Relaxed structures: HgGa2S4

Biaxial strain was applied to HgGa2S4 in the (001) plane. Positive strain is tensile. The atoms and the rest of the lattice relaxed, so that the only stress is the imposed one.

HgGa2S4 (I-4), +0.5% biaxial strain in the (001) plane, relaxed in PBEsol (VASP):
{"group": "I-4", "cell": {"a": 5.538, "c": 10.175}, "sites": [["Ga", "2b", 0, 0, 0.5], ["Ga", "2d", 0, 0.5, 0.75], ["Hg", "2a", 0, 0, 0], ["S", "8g", 0.2269, 0.2327, 0.3614]]}

HgGa2S4 (I-4), +1% biaxial strain in the (001) plane, relaxed in PBEsol (VASP):
{"group": "I-4", "cell": {"a": 5.566, "c": 10.116}, "sites": [["Ga", "2b", 0, 0, 0.5], ["Ga", "2d", 0, 0.5, 0.75], ["Hg", "2a", 0, 0, 0], ["S", "8g", 0.2278, 0.2318, 0.3614]]}

HgGa2S4 (I-4), +1.5% biaxial strain in the (001) plane, relaxed in PBEsol (VASP):
{"group": "I-4", "cell": {"a": 5.594, "c": 10.056}, "sites": [["Ga", "2b", 0, 0, 0.5], ["Ga", "2d", 0, 0.5, 0.75], ["Hg", "2a", 0, 0, 0], ["S", "8g", 0.2286, 0.2308, 0.3615]]}

HgGa2S4 (I-4), +1.5% biaxial strain in the (001) plane, other dimensions held, relaxed in PBEsol (VASP):
{"group": "I-4", "cell": {"a": 5.594, "c": 10.233}, "sites": [["Ga", "2b", 0, 0, 0.5], ["Ga", "2d", 0, 0.5, 0.75], ["Hg", "2a", 0, 0, 0], ["S", "8g", 0.2292, 0.7699, 0.6372]]}
